Crystal record: Pb2Cd2S3Se (R3m)

Pb2Cd2S3Se was modelled from Pb2Zn2S3Se (R3m; itself made from Pb4S3Se by substitution) by replacing Zn by Cd.

The geometry is from PBEsol (VASP, 450 eV cutoff) under symmetry constraints. Single-point runs followed with G0W0@r2SCAN (VASP). Values from the machine-learned potential MACE-MPA-0+D3(BJ) follow a separate relaxation.

Computing times, on virtual CPUs of a shared Intel Xeon server
Method | k-points | One run
PBEsol (VASP) | 8×8×8 | 4.6 min on 1 CPU
r2SCAN (VASP) | 8×8×8 | 11 min on 4 CPUs
TASK (VASP) | 8×8×8 | 12 min on 4 CPUs
HSE06 (VASP) | 4×4×4 | 10 min on 16 CPUs
G0W0@r2SCAN (VASP) | 4×4×4 | 37 min on 16 CPUs
MACE-MPA-0+D3(BJ) | n/a | under 1 s on 1 CPU
One run is the wall time to compute the 8-atom cell from scratch, at fixed geometry with those k-points, plus any analysis of its bands, orbitals and charges, which differs between methods.

The G0W0@r2SCAN gap is rough, as its basis and k-mesh aren't fully converged. Spin-orbit coupling is left out of the properties listed below, though the crystal holds Pb. The formation energy's elemental references include the S8 molecule.

{"space_group": "R3m (No. 160, hexagonal axes)", "abc_angstrom": [4.038, 4.038, 39.464], "angles": [90, 90, 120], "sites": [["S", "3a", 0, 0, 0.2438], ["S", "3a", 0, 0, 0.5041], ["S", "3a", 0, 0, 0.747], ["Cd", "3a", 0, 0, 0.8745], ["Cd", "3a", 0, 0, 0.3777], ["Se", "3a", 0, 0, 0.0042], ["Pb", "3a", 0, 0, 0.126], ["Pb", "3a", 0, 0, 0.6227]]}

At 0 K, MACE-MPA-0+D3(BJ) finds no imaginary vibration in a supercell of 32 atoms.

Property | Method and value
Band gap (eV) | PBEsol gives 0.61, G0W0@r2SCAN gives 1.24
Formation energy (eV/atom) | PBEsol gives −0.523, MACE-MPA-0+D3(BJ) gives −0.608
Volume per atom (Å³) | PBEsol gives 23.22, MACE-MPA-0+D3(BJ) gives 23.41
Bulk modulus (GPa) | MACE-MPA-0+D3(BJ) gives 65

In PBEsol the gap is indirect; the valence edge is mainly S p and Se p; the conduction edge is mainly Cd s and Pb p.